Relaxed structures: Mg4S3Te

In Mg4S3Te, one Te atom in 4 was replaced by Sb or I. All runs used one cell of 32 atoms, in which the atoms and the lattice relaxed.

Mg4S3Te (P3m1), relaxed in LAK (VASP):
{"group": "P3m1", "cell": {"a": 4.149, "c": 13.588}, "sites": [["Mg", "1a", 0, 0, 0.0084], ["Mg", "1a", 0, 0, 0.4757], ["Mg", "1b", "1/3", "2/3", 0.241], ["Mg", "1c", "2/3", "1/3", 0.7737], ["S", "1a", 0, 0, 0.2952], ["S", "1a", 0, 0, 0.8279], ["S", "1b", "1/3", "2/3", 0.0612], ["Te", "1c", "2/3", "1/3", 0.5669]]}

Sb substituting for Te in Mg4S3Te (P3m1), 1 in 4, spin-polarized, relaxed in PBEsol (VASP):
{"group": "P3m1", "cell": {"a": 8.19, "c": 13.684}, "sites": [["Mg", "1a", 0, 0, 0.2222], ["Mg", "1b", "1/3", "2/3", 0.5233], ["Mg", "1b", "1/3", "2/3", 0.994], ["Mg", "1c", "2/3", "1/3", 0.7603], ["Mg", "3d", 0.1673, 0.3347, 0.7605], ["Mg", "3d", 0.3253, 0.1626, 0.5287], ["Mg", "3d", 0.3343, 0.1672, 0.991], ["Mg", "3d", 0.5006, 0.0012, 0.2265], ["S", "1b", "1/3", "2/3", 0.1735], ["S", "1b", "1/3", "2/3", 0.7028], ["S", "1c", "2/3", "1/3", 0.9378], ["S", "3d", 0.1672, 0.3344, 0.9388], ["S", "3d", 0.3336, 0.1668, 0.7072], ["S", "3d", 0.3356, 0.1678, 0.1698], ["Sb", "1a", 0, 0, 0.4234], ["Te", "3d", 0.5018, 0.0036, 0.4318]]}

Sb substituting for Te in Mg4S3Te (P3m1), 1 in 4, spin-polarized, relaxed in LAK (VASP):
{"group": "P3m1", "cell": {"a": 8.239, "c": 13.75}, "sites": [["Mg", "1a", 0, 0, 0.2235], ["Mg", "1b", "1/3", "2/3", 0.5231], ["Mg", "1b", "1/3", "2/3", 0.9932], ["Mg", "1c", "2/3", "1/3", 0.7608], ["Mg", "3d", 0.1673, 0.3345, 0.7601], ["Mg", "3d", 0.3283, 0.1642, 0.5291], ["Mg", "3d", 0.3341, 0.167, 0.9917], ["Mg", "3d", 0.5005, 0.0011, 0.2258], ["S", "1b", "1/3", "2/3", 0.1724], ["S", "1b", "1/3", "2/3", 0.7022], ["S", "1c", "2/3", "1/3", 0.9379], ["S", "3d", 0.1671, 0.3341, 0.938], ["S", "3d", 0.334, 0.167, 0.7069], ["S", "3d", 0.3352, 0.1676, 0.1698], ["Sb", "1a", 0, 0, 0.4257], ["Te", "3d", 0.5014, 0.0028, 0.4323]]}

I substituting for Te in Mg4S3Te (P3m1), 1 in 4, spin-polarized, relaxed in PBEsol (VASP):
{"group": "P3m1", "cell": {"a": 8.241, "c": 13.576}, "sites": [["I", "1a", 0, 0, 0.4481], ["Mg", "1a", 0, 0, 0.2257], ["Mg", "1b", "1/3", "2/3", 0.527], ["Mg", "1b", "1/3", "2/3", 0.9888], ["Mg", "1c", "2/3", "1/3", 0.7492], ["Mg", "3d", 0.0016, 0.5008, 0.2203], ["Mg", "3d", 0.1663, 0.3327, 0.7616], ["Mg", "3d", 0.3351, 0.1676, 0.9891], ["Mg", "3d", 0.3867, 0.1933, 0.533], ["S", "1b", "1/3", "2/3", 0.1686], ["S", "1b", "1/3", "2/3", 0.7064], ["S", "1c", "2/3", "1/3", 0.9349], ["S", "3d", 0.1668, 0.3337, 0.9408], ["S", "3d", 0.3257, 0.1629, 0.7093], ["S", "3d", 0.331, 0.1655, 0.172], ["Te", "3d", 0.0098, 0.5049, 0.4242]]}

I substituting for Te in Mg4S3Te (P3m1), 1 in 4, spin-polarized, relaxed in LAK (VASP):
{"group": "P3m1", "cell": {"a": 8.272, "c": 13.668}, "sites": [["I", "1a", 0, 0, 0.4463], ["Mg", "1a", 0, 0, 0.2247], ["Mg", "1b", "1/3", "2/3", 0.5253], ["Mg", "1b", "1/3", "2/3", 0.9905], ["Mg", "1c", "2/3", "1/3", 0.7473], ["Mg", "3d", 0.0011, 0.5006, 0.2216], ["Mg", "3d", 0.1665, 0.333, 0.7614], ["Mg", "3d", 0.3355, 0.1677, 0.9893], ["Mg", "3d", 0.3916, 0.1958, 0.535], ["S", "1b", "1/3", "2/3", 0.1692], ["S", "1b", "1/3", "2/3", 0.7041], ["S", "1c", "2/3", "1/3", 0.9341], ["S", "3d", 0.1671, 0.3343, 0.9401], ["S", "3d", 0.3243, 0.1621, 0.7094], ["S", "3d", 0.3315, 0.1658, 0.171], ["Te", "3d", 0.0083, 0.5042, 0.425]]}
